Relaxed structures: FeAl5

Films of FeAl5 with (001) faces were cut to different thicknesses. Each has the bulk's composition, and bare surfaces. The in-plane lattice was held at the bulk's, and all atoms relaxed.

FeAl5 (Pmma), relaxed in PBEsol:
{"group": "Pmma", "cell": {"a": 8.257, "b": 3.107, "c": 6.943}, "sites": [["Al", "2a", 0, 0, 0], ["Al", "2e", 0.25, 0, 0.5479], ["Al", "2f", 0.25, 0.5, 0.8976], ["Al", "4j", 0.0443, 0.5, 0.3153], ["Fe", "2e", 0.25, 0, 0.1871]]}

FeAl5 (Pmma), relaxed in r2SCAN+rVV10:
{"group": "Pmma", "cell": {"a": 8.267, "b": 3.051, "c": 6.97}, "sites": [["Al", "2a", 0, 0, 0], ["Al", "2e", 0.25, 0, 0.5468], ["Al", "2f", 0.25, 0.5, 0.8955], ["Al", "4j", 0.0428, 0.5, 0.3156], ["Fe", "2e", 0.25, 0, 0.1867]]}

The (001) surface of FeAl5 (Pmma), 6.9 Å film, relaxed in r2SCAN:
12
Lattice="8.2735 0 0 0 3.0602 0 0 0 19.2799" pbc="T T F"
Al 6.205 0 6.696
Al 0.373 1.53 7.35
Al 3.764 1.53 7.35
Fe 2.068 0 8.281
Al 6.205 1.53 9.051
Al 0 0 9.64
Al 4.137 0 9.64
Al 2.068 1.53 10.229
Fe 6.205 0 10.999
Al 4.51 1.53 11.929
Al 7.901 1.53 11.929
Al 2.068 0 12.584

The (001) surface of FeAl5 (Pmma), 6.9 Å film, relaxed in PBEsol:
12
Lattice="8.2575 0 0 0 3.1071 0 0 0 19.2799" pbc="T T F"
Al 6.193 0 6.676
Al 0.404 1.554 7.354
Al 3.725 1.554 7.354
Fe 2.064 0 8.314
Al 6.193 1.554 9.028
Al 0 0 9.64
Al 4.129 0 9.64
Al 2.064 1.554 10.252
Fe 6.193 0 10.965
Al 4.533 1.554 11.925
Al 7.853 1.554 11.925
Al 2.064 0 12.604

The (001) surface of FeAl5 (Pmma), 6.9 Å film, relaxed in r2SCAN+rVV10:
12
Lattice="8.2677 0 0 0 3.0523 0 0 0 19.2799" pbc="T T F"
Al 6.201 0 6.692
Al 0.376 1.526 7.349
Al 3.758 1.526 7.349
Fe 2.067 0 8.287
Al 6.201 1.526 9.044
Al 0 0 9.64
Al 4.134 0 9.64
Al 2.067 1.526 10.236
Fe 6.201 0 10.993
Al 4.51 1.526 11.931
Al 7.892 1.526 11.931
Al 2.067 0 12.588

The (001) surface of FeAl5 (Pmma), 13.9 Å film, relaxed in r2SCAN:
24
Lattice="8.2735 0 0 0 3.0602 0 0 0 26.2234" pbc="T T F"
Al 6.205 0 6.593
Al 0.41 1.53 7.33
Al 3.727 1.53 7.33
Fe 2.068 0 8.35
Al 6.205 1.53 8.952
Al 4.145 0 9.582
Al 8.266 0 9.582
Al 2.068 1.53 10.324
Fe 6.205 0 10.963
Al 4.49 1.53 11.821
Al 7.921 1.53 11.821
Al 2.068 0 12.768
Al 6.205 0 13.456
Al 0.353 1.53 14.402
Al 3.784 1.53 14.402
Fe 2.068 0 15.26
Al 6.205 1.53 15.9
Al 0.008 0 16.641
Al 4.129 0 16.641
Al 2.068 1.53 17.272
Fe 6.205 0 17.873
Al 4.546 1.53 18.894
Al 7.864 1.53 18.894
Al 2.068 0 19.63

The (001) surface of FeAl5 (Pmma), 13.9 Å film, relaxed in PBEsol:
24
Lattice="8.2575 0 0 0 3.1071 0 0 0 26.2234" pbc="T T F"
Al 6.193 0.001 6.648
Al 0.437 1.554 7.351
Al 3.692 1.554 7.351
Fe 2.064 0 8.38
Al 6.193 1.554 8.991
Al 4.135 0 9.601
Al 8.251 0 9.601
Al 2.064 1.554 10.33
Fe 6.193 0 10.977
Al 4.49 1.554 11.823
Al 7.896 1.554 11.823
Al 2.064 0 12.759
Al 6.193 0 13.464
Al 0.361 1.553 14.4
Al 3.768 1.553 14.4
Fe 2.064 0 15.247
Al 6.193 1.553 15.893
Al 0.007 0 16.623
Al 4.122 0 16.623
Al 2.064 1.553 17.233
Fe 6.193 0 17.843
Al 4.566 1.553 18.872
Al 7.82 1.553 18.872
Al 2.064 3.107 19.575

The (001) surface of FeAl5 (Pmma), 13.9 Å film, relaxed in r2SCAN+rVV10:
24
Lattice="8.2677 0 0 0 3.0523 0 0 0 26.2234" pbc="T T F"
Al 6.201 0 6.59
Al 0.412 1.526 7.331
Al 3.722 1.526 7.331
Fe 2.067 0 8.355
Al 6.201 1.526 8.95
Al 4.142 0 9.584
Al 8.26 0 9.584
Al 2.067 1.526 10.329
Fe 6.201 0 10.962
Al 4.485 1.526 11.823
Al 7.916 1.526 11.823
Al 2.067 0 12.769
Al 6.201 0 13.455
Al 0.352 1.526 14.401
Al 3.782 1.526 14.401
Fe 2.067 0 15.261
Al 6.201 1.526 15.895
Al 0.008 0 16.64
Al 4.126 0 16.64
Al 2.067 1.526 17.273
Fe 6.201 0 17.868
Al 4.546 1.526 18.893
Al 7.856 1.526 18.893
Al 2.067 0 19.634

The (001) surface of FeAl5 (Pmma), 20.8 Å film, relaxed in r2SCAN:
36
Lattice="8.2735 0 0 0 3.0602 0 0 0 33.1668" pbc="T T F"
Al 6.205 0 6.567
Al 0.412 1.53 7.311
Al 3.725 1.53 7.311
Fe 2.068 0 8.327
Al 6.205 1.53 8.934
Al 4.144 0 9.562
Al 8.266 0 9.562
Al 2.068 1.53 10.294
Fe 6.205 0 10.954
Al 4.477 1.53 11.801
Al 7.934 1.53 11.801
Al 2.068 0 12.758
Al 6.205 0 13.42
Al 0.373 1.53 14.381
Al 3.764 1.53 14.381
Fe 2.068 0 15.3
Al 6.205 1.53 15.838
Al 0 0 16.583
Al 4.137 0 16.583
Al 2.068 1.53 17.328
Fe 6.205 0 17.867
Al 4.51 1.53 18.786
Al 7.901 1.53 18.786
Al 2.068 0 19.747
Al 6.205 0 20.409
Al 0.34 1.53 21.366
Al 3.797 1.53 21.366
Fe 2.068 0 22.212
Al 6.205 1.53 22.873
Al 0.007 0 23.605
Al 4.13 0 23.605
Al 2.068 1.53 24.233
Fe 6.205 0 24.84
Al 4.549 1.53 25.856
Al 7.861 1.53 25.856
Al 2.068 3.06 26.6

The (001) surface of FeAl5 (Pmma), 20.8 Å film, relaxed in PBEsol:
36
Lattice="8.2575 0 0 0 3.1071 0 0 0 33.1668" pbc="T T F"
Al 6.193 0.001 6.621
Al 0.441 1.554 7.348
Al 3.688 1.554 7.348
Fe 2.064 0 8.374
Al 6.193 1.554 8.974
Al 4.134 0 9.599
Al 8.252 0 9.599
Al 2.064 1.554 10.32
Fe 6.193 0 10.971
Al 4.484 1.554 11.822
Al 7.902 1.554 11.822
Al 2.064 0 12.772
Al 6.193 0 13.444
Al 0.375 1.554 14.394
Al 3.753 1.554 14.394
Fe 2.064 0 15.298
Al 6.193 1.554 15.862
Al 0 0 16.583
Al 4.129 0 16.583
Al 2.064 1.554 17.305
Fe 6.193 0 17.869
Al 4.504 1.553 18.773
Al 7.882 1.553 18.773
Al 2.064 3.107 19.723
Al 6.193 0 20.395
Al 0.355 1.553 21.345
Al 3.774 1.553 21.345
Fe 2.064 3.107 22.195
Al 6.193 1.553 22.847
Al 0.006 3.107 23.568
Al 4.123 3.107 23.568
Al 2.064 1.553 24.193
Fe 6.193 3.107 24.793
Al 4.57 1.553 25.819
Al 7.817 1.553 25.819
Al 2.064 3.106 26.546

The (001) surface of FeAl5 (Pmma), 20.8 Å film, relaxed in r2SCAN+rVV10:
36
Lattice="8.2677 0 0 0 3.0523 0 0 0 33.1668" pbc="T T F"
Al 6.201 0 6.569
Al 0.414 1.526 7.315
Al 3.72 1.526 7.315
Fe 2.067 0 8.335
Al 6.201 1.526 8.937
Al 4.141 0 9.567
Al 8.26 0 9.567
Al 2.067 1.526 10.302
Fe 6.201 0 10.958
Al 4.473 1.526 11.805
Al 7.928 1.526 11.805
Al 2.067 0 12.76
Al 6.201 0 13.423
Al 0.371 1.526 14.382
Al 3.763 1.526 14.382
Fe 2.067 0 15.3
Al 6.201 1.526 15.839
Al 0 0 16.583
Al 4.134 0 16.583
Al 2.067 1.526 17.328
Fe 6.201 0 17.867
Al 4.505 1.526 18.785
Al 7.897 1.526 18.785
Al 2.067 0 19.743
Al 6.201 0 20.407
Al 0.34 1.526 21.362
Al 3.794 1.526 21.362
Fe 2.067 0 22.209
Al 6.201 1.526 22.865
Al 0.008 0 23.6
Al 4.126 0 23.6
Al 2.067 1.526 24.23
Fe 6.201 0 24.831
Al 4.548 1.526 25.852
Al 7.854 1.526 25.852
Al 2.067 0 26.598
